Relaxed structures: Ti2IrPdSi4

One point defect at a time was put into Ti2IrPdSi4: Ti vacancy (site 2 of 2); Ir vacancy; Ti-on-Ir antisite. The perfect cell has 32 atoms. Its lattice was held, and the atoms relaxed.

A neutral Ti vacancy (site 2 of 2) in Ti2IrPdSi4 (Pm), 32-atom cell, relaxed in PBEsol:
31
Lattice="-4.6101 0 -6.352 4.7733 0 -6.4738 4.6917 -7.5406 -0.0609" pbc="T T T"
Si 3.421 -5.655 -12.421
Ti 0.83 -1.936 -11.679
Ir 3.044 -3.804 -10.855
Si 5.474 -7.481 -10.072
Si 0.794 -3.774 -9.916
Si 4.067 -5.655 -9.462
Si -0.648 -1.837 -9.37
Ti 1.81 -5.655 -8.476
Ti 6.492 -5.655 -8.548
Ti 1.78 -1.888 -8.495
Pd 4.235 -7.534 -7.608
Pd -0.471 -3.817 -7.577
Pd 4.235 -3.777 -7.608
Si 6.507 -7.498 -6.764
Si 6.507 -3.813 -6.764
Si 1.748 -7.516 -6.639
Si 1.748 -3.794 -6.639
Si -1.519 -1.878 -6.067
Si 3.173 -1.893 -6.128
Si 3.064 -5.655 -6.029
Ti 5.412 -5.655 -5.306
Ti 0.748 -1.835 -5.266
Ir 7.654 -7.507 -4.503
Ir 2.923 -3.737 -4.416
Ir -1.769 -0.033 -4.355
Si 5.404 -7.537 -3.564
Si 0.7 -3.83 -3.598
Si 3.932 -5.655 -3.071
Si -0.729 -1.934 -2.957
Ti 1.698 -1.882 -2.082
Pd 4.139 -7.494 -1.225

A neutral Ir vacancy in Ti2IrPdSi4 (Pm), 32-atom cell, relaxed in PBEsol:
31
Lattice="-4.6101 0 -6.352 4.7733 0 -6.4738 4.6917 -7.5406 -0.0609" pbc="T T T"
Ti 0.803 -1.777 -11.623
Ir 2.977 -3.728 -10.829
Si 1.69 0 -10.075
Si 0.708 -3.711 -9.893
Si 4.098 -5.925 -9.452
Si -0.594 -1.616 -9.391
Ti 1.801 -5.67 -8.582
Ti 6.466 -5.651 -8.482
Ti 1.774 -1.89 -8.421
Pd 4.179 -3.768 -7.656
Pd -0.513 -3.772 -7.595
Pd -0.5 0 -7.391
Si 6.442 -3.718 -6.771
Si 1.75 -3.822 -6.71
Si 1.795 0 -6.684
Si -2.916 0 -6.615
Si 3.143 -5.661 -6.079
Si 7.84 -5.621 -6.121
Si 3.148 -1.919 -6.06
Si -1.549 -1.88 -6.018
Ti 5.425 -5.594 -5.299
Ti 0.722 -5.764 -5.21
Ti 0.733 -1.947 -5.239
Ir 2.895 -3.813 -4.416
Ir 2.798 0 -4.443
Si 0.594 0 -3.6
Si 0.627 -3.83 -3.48
Si 3.9 -5.653 -3.062
Si -0.792 -1.888 -3.001
Ti 1.72 -1.87 -2.169
Pd -0.506 0 -1.219

A neutral Ti-on-Ir antisite in Ti2IrPdSi4 (Pm), 32-atom cell, relaxed in PBEsol:
32
Lattice="-4.6101 0 -6.352 4.7733 0 -6.4738 4.6917 -7.5406 -0.0609" pbc="T T T"
Ti 0.829 -1.731 -11.68
Ir 3.024 -3.729 -10.865
Si 0.803 -3.735 -9.982
Si 0.728 0 -9.825
Si 4.035 -5.615 -9.448
Si -0.657 -1.925 -9.387
Ti 1.81 -5.567 -8.532
Ti 6.478 -5.631 -8.54
Ti 1.786 -1.91 -8.479
Pd 4.206 -3.765 -7.576
Pd -0.485 -3.776 -7.515
Pd -0.472 0 -7.481
Si -2.925 0 -6.756
Si 1.765 -3.781 -6.675
Si 6.457 -3.76 -6.736
Si 1.809 0 -6.705
Si 3.161 -5.672 -6.169
Si 7.856 -5.645 -6.144
Si -1.53 -1.869 -6.109
Si 3.164 -1.895 -6.084
Ti 0.747 -5.81 -5.267
Ti 5.434 -5.709 -5.291
Ti 0.743 -1.831 -5.23
Ir 2.943 -3.812 -4.452
Ir 2.977 0 -4.405
Ti -1.746 0 -4.281
Si 0.722 -3.806 -3.57
Si 0.773 0 -3.482
Si 4.009 -5.584 -2.971
Si -0.683 -1.957 -2.91
Ti 1.729 -1.974 -2.119
Pd -0.573 0 -1.278
